Relaxed structures: Si2GeSn

In Si2GeSn, one Sn atom in 8 (site 1 of 2) was replaced by C, Sb or Bi. All runs used one cell of 32 atoms, in which the atoms and the lattice relaxed.

Si2GeSn (R3m), relaxed in HSE06:
{"group": "R3m", "cell": {"a": 4.088, "c": 40.184}, "sites": [["Ge", "3a", 0, 0, 0.685], ["Ge", "3a", 0, 0, 0.9396], ["Si", "3a", 0, 0, 0.1253], ["Si", "3a", 0, 0, 0.3705], ["Si", "3a", 0, 0, 0.625], ["Si", "3a", 0, 0, 0.8797], ["Sn", "3a", 0, 0, 0.1897], ["Sn", "3a", 0, 0, 0.4352]]}

C substituting for Sn (site 1 of 2) in Si2GeSn (R3m), 1 in 8, relaxed in r2SCAN:
{"group": "R3m", "cell": {"a": 8.033, "c": 39.375}, "sites": [["C", "3a", 0, 0, 0.191], ["Ge", "3a", 0, 0, 0.6847], ["Ge", "3a", 0, 0, 0.9397], ["Ge", "9b", 0.0112, 0.5056, 0.9364], ["Ge", "9b", 0.1667, 0.3335, 0.0184], ["Si", "3a", 0, 0, 0.1398], ["Si", "3a", 0, 0, 0.3705], ["Si", "3a", 0, 0, 0.6202], ["Si", "3a", 0, 0, 0.8797], ["Si", "9b", 0.0563, 0.5281, 0.8751], ["Si", "9b", 0.1669, 0.3338, 0.958], ["Si", "9b", 0.1677, 0.3353, 0.4588], ["Si", "9b", 0.1693, 0.3387, 0.7049], ["Sn", "3a", 0, 0, 0.4354], ["Sn", "9b", 0.0024, 0.5012, 0.1899], ["Sn", "9b", 0.1746, 0.3491, 0.7715]]}

C substituting for Sn (site 1 of 2) in Si2GeSn (R3m), 1 in 8, relaxed in PBEsol:
{"group": "R3m", "cell": {"a": 8.006, "c": 39.312}, "sites": [["C", "3a", 0, 0, 0.809], ["Ge", "3a", 0, 0, 0.0603], ["Ge", "3a", 0, 0, 0.3155], ["Ge", "9b", 0.0001, 0.5001, 0.3149], ["Ge", "9b", 0.1722, 0.3445, 0.3971], ["Si", "3a", 0, 0, 0.1203], ["Si", "3a", 0, 0, 0.3802], ["Si", "3a", 0, 0, 0.6294], ["Si", "3a", 0, 0, 0.8597], ["Si", "9b", 0.0006, 0.5003, 0.3753], ["Si", "9b", 0.0028, 0.5014, 0.8744], ["Si", "9b", 0.0051, 0.5025, 0.6285], ["Si", "9b", 0.1959, 0.3917, 0.4583], ["Sn", "3a", 0, 0, 0.5646], ["Sn", "9b", 0.0177, 0.5089, 0.562], ["Sn", "9b", 0.1687, 0.3375, 0.1432]]}

Sb substituting for Sn (site 1 of 2) in Si2GeSn (R3m), 1 in 8, relaxed in r2SCAN:
{"group": "R3m", "cell": {"a": 8.19, "c": 40.088}, "sites": [["Ge", "3a", 0, 0, 0.0595], ["Ge", "3a", 0, 0, 0.3152], ["Ge", "9b", 0, 0.5, 0.3149], ["Ge", "9b", 0.1675, 0.3349, 0.3927], ["Sb", "3a", 0, 0, 0.8098], ["Si", "3a", 0, 0, 0.1193], ["Si", "3a", 0, 0, 0.3755], ["Si", "3a", 0, 0, 0.6304], ["Si", "3a", 0, 0, 0.8754], ["Si", "9b", 0.0007, 0.5003, 0.6303], ["Si", "9b", 0.0055, 0.5027, 0.1193], ["Si", "9b", 0.1669, 0.3338, 0.7083], ["Si", "9b", 0.1671, 0.3341, 0.2084], ["Sn", "3a", 0, 0, 0.5655], ["Sn", "9b", 0.0036, 0.5018, 0.8106], ["Sn", "9b", 0.1675, 0.3351, 0.8987]]}

Sb substituting for Sn (site 1 of 2) in Si2GeSn (R3m), 1 in 8, relaxed in PBEsol:
{"group": "R3m", "cell": {"a": 8.168, "c": 39.99}, "sites": [["Ge", "3a", 0, 0, 0.0593], ["Ge", "3a", 0, 0, 0.3151], ["Ge", "9b", 0, 0.5, 0.3148], ["Ge", "9b", 0.1675, 0.3351, 0.3925], ["Sb", "3a", 0, 0, 0.8098], ["Si", "3a", 0, 0, 0.1192], ["Si", "3a", 0, 0, 0.3756], ["Si", "3a", 0, 0, 0.6304], ["Si", "3a", 0, 0, 0.8754], ["Si", "9b", 0.0007, 0.5003, 0.6304], ["Si", "9b", 0.0059, 0.5029, 0.1193], ["Si", "9b", 0.1669, 0.3338, 0.7082], ["Si", "9b", 0.1671, 0.3342, 0.2084], ["Sn", "3a", 0, 0, 0.5657], ["Sn", "9b", 0.0038, 0.5019, 0.8107], ["Sn", "9b", 0.1675, 0.3351, 0.8988]]}

Sb substituting for Sn (site 1 of 2) in Si2GeSn (R3m), 1 in 8, relaxed in HSE06:
{"group": "R3m", "cell": {"a": 8.198, "c": 40.03}, "sites": [["Ge", "3a", 0, 0, 0.0595], ["Ge", "3a", 0, 0, 0.3151], ["Ge", "9b", 0.1667, 0.3334, 0.648], ["Ge", "9b", 0.1675, 0.3351, 0.3927], ["Sb", "3a", 0, 0, 0.8097], ["Si", "3a", 0, 0, 0.1195], ["Si", "3a", 0, 0, 0.3757], ["Si", "3a", 0, 0, 0.6303], ["Si", "3a", 0, 0, 0.8753], ["Si", "9b", 0.0008, 0.5004, 0.6302], ["Si", "9b", 0.0054, 0.5027, 0.1195], ["Si", "9b", 0.1669, 0.3338, 0.7082], ["Si", "9b", 0.1671, 0.3342, 0.2085], ["Sn", "3a", 0, 0, 0.5655], ["Sn", "9b", 0.0035, 0.5018, 0.8107], ["Sn", "9b", 0.1675, 0.335, 0.8985]]}

Bi substituting for Sn (site 1 of 2) in Si2GeSn (R3m), 1 in 8, relaxed in r2SCAN:
{"group": "R3m", "cell": {"a": 8.205, "c": 40.295}, "sites": [["Bi", "3a", 0, 0, 0.1897], ["Ge", "3a", 0, 0, 0.6849], ["Ge", "3a", 0, 0, 0.9404], ["Ge", "9b", 0.0001, 0.5001, 0.6851], ["Ge", "9b", 0.1668, 0.3336, 0.2742], ["Si", "3a", 0, 0, 0.1221], ["Si", "3a", 0, 0, 0.3698], ["Si", "3a", 0, 0, 0.6252], ["Si", "3a", 0, 0, 0.8806], ["Si", "9b", 0.0005, 0.5002, 0.3697], ["Si", "9b", 0.0005, 0.5003, 0.6252], ["Si", "9b", 0.0008, 0.5004, 0.125], ["Si", "9b", 0.173, 0.3461, 0.2147], ["Sn", "3a", 0, 0, 0.4345], ["Sn", "9b", 0.0036, 0.5018, 0.4343], ["Sn", "9b", 0.1682, 0.3363, 0.5228]]}

Bi substituting for Sn (site 1 of 2) in Si2GeSn (R3m), 1 in 8, relaxed in PBEsol:
{"group": "R3m", "cell": {"a": 8.184, "c": 40.174}, "sites": [["Bi", "3a", 0, 0, 0.8103], ["Ge", "3a", 0, 0, 0.0594], ["Ge", "3a", 0, 0, 0.3151], ["Ge", "9b", 0.1667, 0.3334, 0.3923], ["Ge", "9b", 0.1667, 0.3334, 0.6481], ["Si", "3a", 0, 0, 0.1192], ["Si", "3a", 0, 0, 0.3749], ["Si", "3a", 0, 0, 0.6303], ["Si", "3a", 0, 0, 0.8777], ["Si", "9b", 0.0132, 0.5066, 0.1186], ["Si", "9b", 0.1668, 0.3337, 0.9637], ["Si", "9b", 0.1669, 0.3339, 0.7081], ["Si", "9b", 0.1671, 0.3342, 0.2084], ["Sn", "3a", 0, 0, 0.5656], ["Sn", "9b", 0.0035, 0.5017, 0.8107], ["Sn", "9b", 0.1685, 0.337, 0.8991]]}

Bi substituting for Sn (site 1 of 2) in Si2GeSn (R3m), 1 in 8, relaxed in HSE06:
{"group": "R3m", "cell": {"a": 8.203, "c": 40.215}, "sites": [["Bi", "3a", 0, 0, 0.1902], ["Ge", "3a", 0, 0, 0.6852], ["Ge", "3a", 0, 0, 0.9403], ["Ge", "9b", 0.0001, 0.5001, 0.6851], ["Ge", "9b", 0.1669, 0.3339, 0.274], ["Si", "3a", 0, 0, 0.1229], ["Si", "3a", 0, 0, 0.3698], ["Si", "3a", 0, 0, 0.6253], ["Si", "3a", 0, 0, 0.8804], ["Si", "9b", 0, 0.5, 0.3699], ["Si", "9b", 0.0003, 0.5002, 0.6251], ["Si", "9b", 0.0008, 0.5004, 0.1249], ["Si", "9b", 0.1738, 0.3475, 0.2143], ["Sn", "3a", 0, 0, 0.4345], ["Sn", "9b", 0.0026, 0.5013, 0.4345], ["Sn", "9b", 0.1682, 0.3365, 0.5226]]}
